Computed properties of HfNbVMoO8 (P2)

HfNbVMoO8 was modelled from HfTiV2O8 (P2; itself made from TiO2 by substitution) by replacing Ti by Nb, then replacing 50% of the V by Mo in an ordered pattern.

Method
We optimised the atoms and lattice with plane-wave PBEsol in VASP, keeping the symmetry. We then ran LAK (VASP) on the result. For comparison we relaxed it with the machine-learned potential PET-OMat-S.

Computing times, on virtual CPUs of a shared server
Method | k-points | One run
PBEsol (VASP) | 6×5×6 | 3.6 min on 12 CPUs
LAK (VASP) | 6×5×6 | 11 min on 6 CPUs
PET-OMat-S | n/a | under 1 s on 1 CPU
One run is the wall time to compute the 12-atom cell from scratch, at fixed geometry with those k-points, plus any analysis of its bands, orbitals and charges, which differs between methods.

PBEsol often misses the gap of magnetic compounds like this one. Bulk HfNbVMoO8 was computed with parallel spins. At its relaxed geometry under PBEsol, one antiparallel start ends about 100 meV per magnetic atom higher, and no other order was tried.

Structure
The crystal is monoclinic (P2). Its primitive cell in POSCAR format:
HfNbVMoO8
1.0
5.5403 0 -0.0241
0 5.5303 0
-2.7923 0 4.9523
O Nb Mo V Hf
8 1 1 1 1
Direct
0.2014 0.2413 0.9052
0.2099 0.0019 0.4125
0.7986 0.2413 0.0948
0.7901 0.0019 0.5875
0.7092 0.7504 0.911
0.711 0.5045 0.4256
0.2908 0.7504 0.089
0.289 0.5045 0.5744
0.5 0.75 0.5
0 0.0094 0
0 0.252 0.5
0.5 0.4924 0

Properties
Property | Method and value
Formation energy (eV/atom) | PBEsol gives −2.593
Spin moment per atom (μB) | PBEsol gives 0.33, LAK gives 0.33
Volume per atom (Å³) | PBEsol gives 12.61, PET-OMat-S gives 13.40
Bulk modulus (GPa) | PET-OMat-S gives 162

It has no band gap in PBEsol, and the states at the Fermi level are mainly V d and Mo d.

Stability
At 0 K, PET-OMat-S finds no imaginary vibration at the zone centre.